Relaxed structures: Ag4SiGeSe2Te4

In Ag4SiGeSe2Te4, every Si atom was replaced by Ti, Sn or Pb. Each began in the structure of Ag4SiGeSe2Te4, and the atoms and the lattice relaxed within its symmetry.

Ag4SiGeSe2Te4 (Cm), relaxed in r2SCAN (VASP):
{"group": "Cm", "cell": {"a": 7.509, "b": 13.188, "c": 6.995, "beta": 90.79}, "sites": [["Ag", "4b", 0.1644, 0.1527, 0.4987], ["Ag", "4b", 0.3376, 0.35, 0.0003], ["Ge", "2a", 0.3527, 0, 0.988], ["Se", "2a", 0.1484, 0.5, 0.8371], ["Se", "2a", 0.3589, 0, 0.3572], ["Si", "2a", 0.1469, 0.5, 0.4904], ["Te", "4b", 0.1889, 0.162, 0.8919], ["Te", "4b", 0.3056, 0.3435, 0.3926]]}

Ag4TiGeSe2Te4 (Cm), relaxed in PBEsol (VASP):
{"group": "Cm", "cell": {"a": 7.291, "b": 12.936, "c": 7.145, "beta": 90.98}, "sites": [["Ag", "4b", 0.1805, 0.1524, 0.5036], ["Ag", "4b", 0.3339, 0.3431, 0.9853], ["Ge", "2a", 0.3476, 0, 0.0207], ["Se", "2a", 0.1611, 0.5, 0.1398], ["Se", "2a", 0.3431, 0, 0.6726], ["Te", "4b", 0.182, 0.165, 0.1251], ["Te", "4b", 0.3156, 0.3451, 0.6055], ["Ti", "2a", 0.1242, 0.5, 0.4882]]}

Ag4SnGeSe2Te4 (Cm), relaxed in PBEsol (VASP):
{"group": "Cm", "cell": {"a": 7.49, "b": 13.227, "c": 7.128, "beta": 90.43}, "sites": [["Ag", "4b", 0.1728, 0.1539, 0.4981], ["Ag", "4b", 0.3287, 0.3416, 0.0015], ["Ge", "2a", 0.3415, 0, 0.0069], ["Se", "2a", 0.1522, 0.5, 0.1239], ["Se", "2a", 0.3322, 0, 0.6537], ["Sn", "2a", 0.1535, 0.5, 0.504], ["Te", "4b", 0.1796, 0.1611, 0.1176], ["Te", "4b", 0.3293, 0.3299, 0.6188]]}

Ag4PbGeSe2Te4 (Cm), relaxed in PBEsol (VASP):
{"group": "Cm", "cell": {"a": 7.247, "b": 13.537, "c": 7.074, "beta": 105.6}, "sites": [["Ag", "4b", 0.0824, 0.1607, 0.4516], ["Ag", "4b", 0.3841, 0.3388, 0.0347], ["Ge", "2a", 0.3607, 0, 0.9795], ["Pb", "2a", 0.0851, 0.5, 0.4722], ["Se", "2a", 0.2087, 0.5, 0.0999], ["Se", "2a", 0.2466, 0, 0.6336], ["Te", "4b", 0.279, 0.1579, 0.1657], ["Te", "4b", 0.304, 0.3156, 0.6356]]}

Ag4TiGeSe2Te4 (Cm), held on the lattice of Ag4SiGeSe2Te4, relaxed in r2SCAN (VASP):
{"group": "Cm", "cell": {"a": 7.51, "b": 13.188, "c": 6.994, "beta": 90.81}, "sites": [["Ag", "4b", 0.1746, 0.1536, 0.4881], ["Ag", "4b", 0.342, 0.344, 0.0068], ["Ge", "2a", 0.3454, 0, 0.9825], ["Se", "2a", 0.1487, 0.5, 0.867], ["Se", "2a", 0.3458, 0, 0.3346], ["Te", "4b", 0.1855, 0.1627, 0.8802], ["Te", "4b", 0.3114, 0.345, 0.3979], ["Ti", "2a", 0.1333, 0.5, 0.5097]]}

Ag4TiGeSe2Te4 (Cm), held on the lattice of Ag4SiGeSe2Te4, relaxed in PBEsol (VASP):
{"group": "Cm", "cell": {"a": 7.404, "b": 13.01, "c": 6.958, "beta": 90.82}, "sites": [["Ag", "4b", 0.1786, 0.1544, 0.4884], ["Ag", "4b", 0.3392, 0.3432, 0.0089], ["Ge", "2a", 0.3453, 0, 0.9805], ["Se", "2a", 0.1554, 0.5, 0.8686], ["Se", "2a", 0.3418, 0, 0.3351], ["Te", "4b", 0.181, 0.165, 0.877], ["Te", "4b", 0.3147, 0.3452, 0.3973], ["Ti", "2a", 0.1303, 0.5, 0.5124]]}
